Relaxed structures: YScO3

In YScO3, a fraction x of the Sc atoms was replaced by Al. Every composition used one cell of 10 atoms with 2 of these sites, and the atoms and the lattice relaxed.

YScO3 (Imma), relaxed in HSE06 (our DFT code):
{"group": "Imma", "cell": {"a": 5.601, "b": 8.108, "c": 5.488}, "sites": [["O", "4e", 0, 0.25, 0.8636], ["O", "8g", 0.25, 0.0781, 0.25], ["Sc", "4a", 0, 0, 0], ["Y", "4e", 0, 0.25, 0.4645]]}

YScO3 (Imma), relaxed in LDA (Quantum ESPRESSO):
{"group": "Imma", "cell": {"a": 5.512, "b": 7.965, "c": 5.454}, "sites": [["O", "4e", 0, 0.25, 0.8661], ["O", "8g", 0.25, 0.0779, 0.25], ["Sc", "4a", 0, 0, 0], ["Y", "4e", 0, 0.25, 0.4662]]}

YScO3 (Imma), relaxed in OFR2 (VASP):
{"group": "Imma", "cell": {"a": 5.585, "b": 8.074, "c": 5.493}, "sites": [["O", "4e", 0, 0.25, 0.8638], ["O", "8g", 0.25, 0.0784, 0.25], ["Sc", "4a", 0, 0, 0], ["Y", "4e", 0, 0.25, 0.4652]]}

YScO3 (Imma), relaxed in r2SCAN+D3(BJ)-ATM (our DFT code):
{"group": "Imma", "cell": {"a": 5.59, "b": 8.075, "c": 5.503}, "sites": [["O", "4e", 0, 0.25, 0.8652], ["O", "8g", 0.25, 0.0774, 0.25], ["Sc", "4a", 0, 0, 0], ["Y", "4e", 0, 0.25, 0.4661]]}

Y2ScAlO6 (C2/m), relaxed in OFR2 (VASP):
{"group": "C2/m", "cell": {"a": 9.311, "b": 5.375, "c": 5.381, "beta": 123.73}, "sites": [["Al", "2d", 0, 0.5, 0.5], ["O", "4i", 0.239, 0.5, 0.854], ["O", "8j", 0.0649, 0.258, 0.3282], ["Sc", "2a", 0, 0, 0], ["Y", "4i", 0.2466, 0, 0.7221]]}

YAlO3 (Imma), relaxed in HSE06 (our DFT code):
{"group": "Imma", "cell": {"a": 5.195, "b": 7.414, "c": 5.231}, "sites": [["Al", "4a", 0, 0, 0], ["O", "4e", 0, 0.25, 0.9104], ["O", "8g", 0.25, 0.0494, 0.25], ["Y", "4e", 0, 0.25, 0.486]]}

YAlO3 (Imma), relaxed in r2SCAN+D3(BJ)-ATM (our DFT code):
{"group": "Imma", "cell": {"a": 5.192, "b": 7.397, "c": 5.235}, "sites": [["Al", "4a", 0, 0, 0], ["O", "4e", 0, 0.25, 0.9125], ["O", "8g", 0.25, 0.048, 0.25], ["Y", "4e", 0, 0.25, 0.4874]]}
